Relaxed structures: NiAu2In4

In NiAu2In4, every Au atom was replaced by Cu or Ag. Each began in the structure of NiAu2In4, and the atoms and the lattice relaxed within its symmetry.

NiCu2In4 (R-3m), relaxed in PBEsol:
{"group": "R-3m", "cell": {"a": 4.198, "c": 25.982}, "sites": [["Cu", "6c", 0, 0, 0.0926], ["In", "6c", 0, 0, 0.2015], ["In", "6c", 0, 0, 0.3761], ["Ni", "3a", 0, 0, 0]]}

NiCu2In4 (R-3m), relaxed in r2SCAN+rVV10:
{"group": "R-3m", "cell": {"a": 4.202, "c": 25.986}, "sites": [["Cu", "6c", 0, 0, 0.0927], ["In", "6c", 0, 0, 0.2014], ["In", "6c", 0, 0, 0.3764], ["Ni", "3a", 0, 0, 0]]}

NiCu2In4 (R-3m), relaxed in HSE06:
{"group": "R-3m", "cell": {"a": 4.218, "c": 26.715}, "sites": [["Cu", "6c", 0, 0, 0.092], ["In", "6c", 0, 0, 0.2012], ["In", "6c", 0, 0, 0.375], ["Ni", "3a", 0, 0, 0]]}

NiAg2In4 (R-3m), relaxed in PBEsol:
{"group": "R-3m", "cell": {"a": 4.229, "c": 28.701}, "sites": [["Ag", "6c", 0, 0, 0.0902], ["In", "6c", 0, 0, 0.1976], ["In", "6c", 0, 0, 0.3697], ["Ni", "3a", 0, 0, 0]]}

NiAg2In4 (R-3m), relaxed in r2SCAN+rVV10:
{"group": "R-3m", "cell": {"a": 4.229, "c": 28.878}, "sites": [["Ag", "6c", 0, 0, 0.0901], ["In", "6c", 0, 0, 0.1973], ["In", "6c", 0, 0, 0.3694], ["Ni", "3a", 0, 0, 0]]}

NiAg2In4 (R-3m), relaxed in HSE06:
{"group": "R-3m", "cell": {"a": 4.276, "c": 29.157}, "sites": [["Ag", "6c", 0, 0, 0.0901], ["In", "6c", 0, 0, 0.197], ["In", "6c", 0, 0, 0.3689], ["Ni", "3a", 0, 0, 0]]}

NiCu2In4 (R-3m), held on the lattice of NiAu2In4, relaxed in r2SCAN:
{"group": "R-3m", "cell": {"a": 4.28, "c": 28.336}, "sites": [["Cu", "6c", 0, 0, 0.0886], ["In", "6c", 0, 0, 0.2021], ["In", "6c", 0, 0, 0.3738], ["Ni", "3a", 0, 0, 0]]}

NiCu2In4 (R-3m), held on the lattice of NiAu2In4, relaxed in PBEsol:
{"group": "R-3m", "cell": {"a": 4.256, "c": 28.119}, "sites": [["Cu", "6c", 0, 0, 0.0887], ["In", "6c", 0, 0, 0.2023], ["In", "6c", 0, 0, 0.374], ["Ni", "3a", 0, 0, 0]]}

NiCu2In4 (R-3m), held on the lattice of NiAu2In4, relaxed in r2SCAN+rVV10:
{"group": "R-3m", "cell": {"a": 4.251, "c": 28.231}, "sites": [["Cu", "6c", 0, 0, 0.0889], ["In", "6c", 0, 0, 0.2018], ["In", "6c", 0, 0, 0.3741], ["Ni", "3a", 0, 0, 0]]}

NiCu2In4 (R-3m), held on the lattice of NiAu2In4, relaxed in HSE06:
{"group": "R-3m", "cell": {"a": 4.28, "c": 28.485}, "sites": [["Cu", "6c", 0, 0, 0.0893], ["In", "6c", 0, 0, 0.2013], ["In", "6c", 0, 0, 0.3733], ["Ni", "3a", 0, 0, 0]]}
